Computed properties of LuHgOS (Cmme)

LuHgOS was built from LaAuOS (Cmme) by replacing La by Lu, then replacing Au by Hg.

The geometry is from r2SCAN (our DFT code, 500 eV cutoff) under symmetry constraints. Values from the hybrid HSE06 (our DFT code), PBEsol (our DFT code) and the machine-learned potential SevenNet-0 follow a separate relaxation.

Computing times, on virtual CPUs of a shared AMD EPYC server
Method | k-points | One run
r2SCAN (our DFT code) | 10×10×4 | 1.8 min on 1 CPU
PBEsol (our DFT code) | 10×10×4 | 80 s on 1 CPU
TASK (VASP) | 10×10×4 | not given
r2SCAN+D3(BJ) (our DFT code) | 10×10×4 | 1.8 min on 2 CPUs
HSE06 (our DFT code) | 10×10×4 | 2 min on 8 CPUs
SevenNet-0 | n/a | under 1 s on 1 CPU
One run is the wall time to compute the 8-atom cell from scratch, at fixed geometry with those k-points, plus any analysis of its bands, orbitals and charges, which differs between methods.

A machine-learned potential finds that this structure, once disturbed, distorts and gains at least 169 meV per atom. The formation energy's elemental references include the S8 molecule. HSE06 tends to make a metal's bands too wide and its moments too large, so a GGA is often nearer to measurement. The density of states is a broadened average over interpolated bands, and can be 20% or more from the value at the Fermi level itself.

Property | r2SCAN | HSE06 | PBEsol | SevenNet-0
Formation energy (eV/atom) | −1.885 | −1.741 | −1.740 | −1.790
Volume per atom (Å³) | 18.82 | 18.93 | 18.20 | 18.60
Density of states at E_F (states/eV per atom) | 0.63 | 0.56 | 0.64 | n/a
Highest phonon at Γ (cm⁻¹) | 528 | 527 | 522 | 521

It has no band gap in r2SCAN. It has none in HSE06 either.

At 0 K, r2SCAN finds it unstable, with imaginary vibration at the zone centre (down to 176i cm⁻¹).

The crystal is orthorhombic (Cmme). Its primitive cell in JSON:
{"lattice_angstrom": [[2.7277, -2.7236, 0.0], [2.7277, 2.7236, 0.0], [0.0, 0.0, 10.1313]], "species": ["O", "O", "S", "S", "Lu", "Lu", "Hg", "Hg"], "fractional": [[0.75, 0.75, 0.5], [0.25, 0.25, 0.5], [0.25, 0.75, 0.7523], [0.75, 0.25, 0.2477], [0.25, 0.75, 0.3943], [0.75, 0.25, 0.6057], [0.5, 0.0, 0.0], [0.0, 0.5, 0.0]]}